Computed properties of As2TeSeBr2 (Cm)

This crystal was modelled from AsSBr (P21/m) by replacing 50% of the S by Se in an ordered pattern, then replacing S by Te, then rearranging the Te and Br atoms into a pattern of space group Cm.

rVV10: plane-wave DFT (our DFT code), gave the structure

Computing times, on virtual CPUs of a shared AMD EPYC server
Method | k-points | One run
rVV10 (our DFT code) | 5×5×5 | 2.3 min on 1 CPU
r2SCAN+D3(BJ) (GPAW) | 5×5×5 | not given
One run is the wall time to compute the 12-atom cell from scratch, at fixed geometry with those k-points, plus any analysis of its bands, orbitals and charges, which differs between methods.

The formation energy's elemental references include the Br2 molecule. The density of states is a broadened average over interpolated bands, and can be 20% or more from the value at the Fermi level itself. The geometry comes from the rVV10 functional, which tends to make lattice constants too large, by up to about 3%. In rVV10 another ordering, of space group Pm, lies 97 meV/atom lower.

Monoclinic, Cm (No. 8), with a = 12.591 Å, b = 7.842 Å, c = 9.283 Å, β = 131.7°
Se 4b (0.4545, 0.254, 0.918)
Te 2a (0.2723, 0, 0.084), 2a (0.2243, 0, 0.412)
Br 2a (0.7875, 0, 0.087), 4b (0.0367, 0.246, 0.590), 2a (0.7033, 0, 0.392)
As 4b (0.4980, 0.250, 0.238), 2a (0.7770, 0, 0.774), 2a (0.2571, 0, 0.761)

Property | rVV10
Formation energy (eV/atom) | −0.290
Volume per atom (Å³) | 28.51
Density of states within 0.4 eV of E_F (states/eV per atom) | 0.22

It has no band gap in rVV10, and the states at the Fermi level are mainly As p and Te p. Local-orbital LDA in the program CP2K disagrees on the volume per atom, giving 26.25 Å³.